Computed properties of PtNi6Ge (P-6m2)

The starting structure is a calculated one from the Alexandria database (agm003771394).

Structure relaxed by PBEsol in the program Quantum ESPRESSO. Also run on that structure: rMS-RPBEl (VASP) and all-electron LDA (VWN) (FLEUR). Relaxed separately: r2SCAN (VASP).

Computing times, on virtual CPUs of a shared Intel Xeon server
Method | k-points | One run
PBEsol (Quantum ESPRESSO) | 9×9×10 | 5.4 min on 8 CPUs
LDA (VWN) (FLEUR) | 9×9×10 | not given
rMS-RPBEl (VASP) | 9×9×10 | not given
r2SCAN (VASP) | 9×9×10 | not given
One run is the wall time to compute the 8-atom cell from scratch, at fixed geometry with those k-points, plus any analysis of its bands, orbitals and charges, which differs between methods.

rMS-RPBEl is a regularised meta-GGA “made simple”, meant for molecules on metals. The density of states is a broadened average over interpolated bands, and can be 20% or more from the value at the Fermi level itself. The spins were started parallel.

The crystal is hexagonal (P-6m2). Its primitive cell in extended XYZ format, in Å:
8
Lattice="5.0245 0 0 -2.5123 4.3514 0 0 0 4.1395" pbc="T T T"
Ni 1.269 2.168 0
Ni 3.755 2.168 0
Ni 2.512 0.015 0
Ni 3.749 0.737 2.07
Ni 1.276 0.737 2.07
Ni 2.512 2.878 2.07
Ge 0 2.901 2.07
Pt 0 0 0

Property | Method and value
Formation energy (eV/atom) | PBEsol gives −0.156
Spin moment per atom (μB) | PBEsol gives 0.19, rMS-RPBEl gives 0.38, r2SCAN gives 0.43, LDA (VWN) gives 0.11
Volume per atom (Å³) | PBEsol gives 11.31
Density of states at E_F (states/eV per atom) | PBEsol gives 1.53, rMS-RPBEl gives 1.21, r2SCAN gives 1.21, LDA (VWN) gives 1.67

It has no band gap in PBEsol, and the states at the Fermi level are mainly Ni d. RPA@PBEsol in the program VASP has no result, as its orbitals don't keep the cell's spin state.